Relaxed structures: Ga8Se7S

One point defect at a time was put into Ga8Se7S: Ga vacancy (site 3 of 8); H interstitial. The perfect cell has 32 atoms. Its lattice was held, and the atoms relaxed.

Ga8Se7S (P1), relaxed in PBE+D3(BJ) (GPAW):
32
Lattice="-1.263 -3.7623 6.3837 -1.263 3.7623 6.3837 -14.8904 1.8811 -6.2615" pbc="T T T"
Ga -14.331 0.009 -2.83
Se -13.378 1.891 -1.531
Ga -9.139 1.872 -0.698
Ga -1.222 0.009 -0.232
Ga -6.737 1.872 -0.203
Se -10.528 -0.009 0.119
Ga -14.972 -1.872 0.365
Ga -14.972 1.89 0.365
S -5.926 -0.01 1.033
Se -14.005 0.01 1.656
Se -14.005 3.772 1.656
Ga -9.771 -0.009 2.477
Ga -9.771 3.753 2.477
Ga -7.364 -0.009 2.927
Ga -7.364 3.753 2.927
Ga -1.84 -1.873 2.957
Ga -1.84 1.889 2.957
Se -11.142 -1.89 3.321
Se -11.142 1.872 3.321
Ga -15.594 0.009 3.554
Se -3.218 0.009 3.787
Se -6.42 -1.891 4.249
Se -6.42 1.872 4.249
Se -14.641 1.891 4.853
Ga -10.402 1.872 5.686
Ga -2.485 0.009 6.152
Ga -8 1.872 6.181
Se -11.791 -0.009 6.503
Se -3.865 -1.871 6.986
Se -3.865 1.891 6.986
S -7.189 -0.01 7.417
Se -4.481 0.009 10.171

A neutral Ga vacancy (site 3 of 8) in Ga8Se7S (P1), 32-atom cell, relaxed in PBE+D3(BJ) (GPAW):
31
Lattice="-1.263 -3.7623 6.3837 -1.263 3.7623 6.3837 -14.8904 1.8811 -6.2615" pbc="T T T"
Ga -14.367 -0.004 -2.796
Se -13.406 1.884 -1.51
Ga -8.769 1.883 -1.249
Ga -1.274 0.004 -0.206
Se -10.154 0.115 -0.19
Ga -15.009 -1.883 0.385
Ga -15.015 1.879 0.377
S -5.913 -0.029 1.324
Se -14.056 0.005 1.68
Se -14.05 3.755 1.677
Ga -9.683 0.092 2.241
Ga -9.684 3.67 2.243
Se -11.076 -1.881 2.89
Ga -1.894 -1.883 2.996
Ga -1.917 1.883 2.982
Ga -7.378 -0.004 3.066
Ga -7.379 3.767 3.068
Se -11.092 1.88 3.205
Ga -15.648 0.001 3.583
Se -3.284 -0.007 3.817
Se -6.436 1.881 4.404
Se -7.545 -1.881 4.815
Se -14.664 1.876 4.88
Ga -10.09 1.881 5.524
Se -11.416 -0.113 6.196
Ga -2.541 -0.004 6.175
Ga -7.788 1.882 6.513
Se -3.928 -1.881 7.005
Se -3.9 1.882 7.025
S -7.18 0.031 7.709
Se -4.549 0.008 10.205

A neutral H interstitial in Ga8Se7S (P1), 32-atom cell, relaxed in PBE+D3(BJ) (GPAW):
33
Lattice="-1.263 -3.7623 6.3837 -1.263 3.7623 6.3837 -14.8904 1.8811 -6.2615" pbc="T T T"
Se -13.228 1.884 -1.613
Ga -9.096 1.89 -0.676
Ga -6.697 1.894 -0.178
Se -10.492 0.013 0.137
H -16.151 1.878 0.146
Ga -14.454 1.879 0.467
S -5.906 0.004 1.046
Se -13.886 -0.102 1.728
Se -13.873 3.854 1.725
Ga -9.73 0.011 2.491
Ga -9.719 3.756 2.484
Ga -7.328 0.012 2.944
Ga -7.313 3.769 2.941
Ga -1.805 1.88 2.96
Se -11.075 -1.88 3.34
Se -11.116 1.885 3.33
Ga -15.554 0.009 3.562
Ga -15.552 3.751 3.558
Se -3.255 -0.005 3.661
Se -6.387 -1.868 4.268
Se -6.373 1.886 4.269
Se -14.574 1.873 4.852
Ga -10.374 1.887 5.699
Ga -2.959 -0.003 6.057
Ga -2.453 3.751 6.127
Ga -7.97 1.882 6.196
Se -11.765 0.003 6.514
Ga -16.193 1.874 6.731
Se -3.937 -1.989 7.022
Se -3.951 1.977 7.016
S -7.131 0.007 7.434
Ga -3.073 1.86 9.341
Se -4.475 -0.018 10.152
